Relaxed structures: Zr5TiN6

In Zr5TiN6, one Zr atom in 15 (site 1 of 3) was replaced by Nb or Hf. All runs used one cell of 36 atoms, in which the atoms and the lattice relaxed.

Nb substituting for Zr (site 1 of 3) in Zr5TiN6 (C2/m), 1 in 15, relaxed in r2SCAN:
{"group": "C2/m", "cell": {"a": 10.632, "b": 9.595, "c": 9.056, "beta": 115.31}, "sites": [["N", "4i", 0.0008, 0, 0.7442], ["N", "4i", 0.165, 0.5, 0.0774], ["N", "4i", 0.1665, 0.5, 0.5886], ["N", "8j", 0.0035, 0.3367, 0.7522], ["N", "8j", 0.1643, 0.1647, 0.5821], ["N", "8j", 0.1716, 0.1637, 0.0855], ["Nb", "2a", 0, 0, 0], ["Ti", "2c", 0, 0, 0.5], ["Ti", "4i", 0.1699, 0.5, 0.8348], ["Zr", "4g", 0, 0.3322, 0], ["Zr", "4h", 0, 0.3326, 0.5], ["Zr", "4i", 0.1678, 0.5, 0.3341], ["Zr", "8j", 0.1647, 0.1626, 0.3305], ["Zr", "8j", 0.165, 0.1643, 0.8342]]}

Nb substituting for Zr (site 1 of 3) in Zr5TiN6 (C2/m), 1 in 15, relaxed in PBEsol:
{"group": "C2/m", "cell": {"a": 10.553, "b": 9.522, "c": 8.993, "beta": 115.35}, "sites": [["N", "4i", 0.001, 0, 0.7456], ["N", "4i", 0.1652, 0.5, 0.077], ["N", "4i", 0.167, 0.5, 0.5892], ["N", "8j", 0.0041, 0.337, 0.7524], ["N", "8j", 0.1636, 0.1639, 0.5818], ["N", "8j", 0.1706, 0.1622, 0.0851], ["Nb", "2a", 0, 0, 0], ["Ti", "2c", 0, 0, 0.5], ["Ti", "4i", 0.169, 0.5, 0.8343], ["Zr", "4g", 0, 0.3322, 0], ["Zr", "4h", 0, 0.3328, 0.5], ["Zr", "4i", 0.1672, 0.5, 0.3338], ["Zr", "8j", 0.1649, 0.1638, 0.3311], ["Zr", "8j", 0.1659, 0.1653, 0.8341]]}

Hf substituting for Zr (site 1 of 3) in Zr5TiN6 (C2/m), 1 in 15, relaxed in r2SCAN:
{"group": "C2/m", "cell": {"a": 10.636, "b": 9.621, "c": 9.073, "beta": 115.34}, "sites": [["Hf", "2a", 0, 0, 0], ["N", "4i", 0, 0, 0.2496], ["N", "4i", 0.1671, 0.5, 0.0789], ["N", "4i", 0.1676, 0.5, 0.5883], ["N", "8j", 0.0039, 0.3359, 0.7518], ["N", "8j", 0.1627, 0.1632, 0.5815], ["N", "8j", 0.1671, 0.161, 0.0833], ["Ti", "2c", 0, 0, 0.5], ["Ti", "4i", 0.1645, 0.5, 0.8329], ["Zr", "4g", 0, 0.3365, 0], ["Zr", "4h", 0, 0.3343, 0.5], ["Zr", "4i", 0.166, 0.5, 0.3327], ["Zr", "8j", 0.1669, 0.1659, 0.3342], ["Zr", "8j", 0.1676, 0.1666, 0.8332]]}

Hf substituting for Zr (site 1 of 3) in Zr5TiN6 (C2/m), 1 in 15, relaxed in PBEsol:
{"group": "C2/m", "cell": {"a": 10.562, "b": 9.55, "c": 9.006, "beta": 115.36}, "sites": [["Hf", "2a", 0, 0, 0], ["N", "4i", 0.0002, 0, 0.2512], ["N", "4i", 0.1666, 0.5, 0.0782], ["N", "4i", 0.1675, 0.5, 0.5887], ["N", "8j", 0.0042, 0.3367, 0.7519], ["N", "8j", 0.1625, 0.1628, 0.5814], ["N", "8j", 0.1681, 0.161, 0.0839], ["Ti", "2c", 0, 0, 0.5], ["Ti", "4i", 0.1654, 0.5, 0.833], ["Zr", "4g", 0, 0.3354, 0], ["Zr", "4h", 0, 0.3339, 0.5], ["Zr", "4i", 0.1663, 0.5, 0.333], ["Zr", "8j", 0.1668, 0.1662, 0.3339], ["Zr", "8j", 0.1674, 0.1668, 0.8332]]}
